Relaxed structures: ScCuS2

Films of ScCuS2 with (11-20) faces were cut to different thicknesses. Each has the bulk's composition, and bare surfaces. The in-plane lattice was held at the bulk's, and all atoms relaxed.

The (11-20) surface of ScCuS2 (P3m1), 3.8 Å film, relaxed in PBE (VASP):
8
Lattice="6.0232 0 0 0 6.5063 0 0 0 14.8763" pbc="T T F"
S 4.623 1.48 6.223
S 1.487 5.265 6.43
Cu 2.66 0.695 7.001
Sc 5.944 3.404 7.116
Sc 5.944 0.151 7.76
Cu 2.66 3.948 7.875
S 1.487 2.012 8.447
S 4.623 4.733 8.654

The (11-20) surface of ScCuS2 (P3m1), 5.6 Å film, relaxed in PBE (VASP):
12
Lattice="6.0232 0 0 0 6.5063 0 0 0 16.7527" pbc="T T F"
S 4.737 1.31 6.386
S 1.353 5.415 6.428
Sc 0.018 3.329 6.737
Cu 2.744 0.566 7
Sc 5.964 0.106 8.376
S 1.587 2.219 8.376
S 4.567 4.435 8.376
Cu 2.272 4.529 8.376
Cu 2.744 0.566 9.753
Sc 0.018 3.329 10.016
S 1.353 5.415 10.325
S 4.737 1.31 10.367

The (11-20) surface of ScCuS2 (P3m1), 7.5 Å film, relaxed in PBE (VASP):
16
Lattice="6.0232 0 0 0 6.5063 0 0 0 18.629" pbc="T T F"
S 4.719 1.31 6.297
S 1.418 5.344 6.402
Cu 2.684 0.634 6.935
Sc 0.001 3.322 6.873
Sc 5.967 0.104 8.085
Cu 2.381 4.398 8.242
S 1.595 2.135 8.344
S 4.639 4.441 8.503
S 4.639 1.188 10.126
S 1.595 5.388 10.285
Cu 2.381 1.144 10.387
Sc 5.967 3.358 10.544
Cu 2.684 3.887 11.694
Sc 0.001 0.069 11.756
S 1.418 2.091 12.227
S 4.719 4.563 12.332

The (11-20) surface of ScCuS2 (P3m1), 9.4 Å film, relaxed in PBE (VASP):
20
Lattice="6.0232 0 0 0 6.5063 0 0 0 20.5054" pbc="T T F"
S 4.737 1.282 6.369
S 1.4 5.365 6.404
Sc 0.015 3.31 6.808
Cu 2.697 0.611 6.967
Sc 5.991 0.069 8.227
Cu 2.345 4.444 8.284
S 1.603 2.176 8.358
S 4.62 4.402 8.441
Cu 2.44 1.067 10.253
S 4.711 1.113 10.253
Sc 0.02 3.276 10.253
S 1.512 5.442 10.253
S 1.603 2.176 12.148
S 4.62 4.402 12.065
Cu 2.345 4.444 12.221
Sc 5.991 0.069 12.278
Cu 2.697 0.611 13.539
Sc 0.015 3.31 13.698
S 4.737 1.282 14.136
S 1.4 5.365 14.101
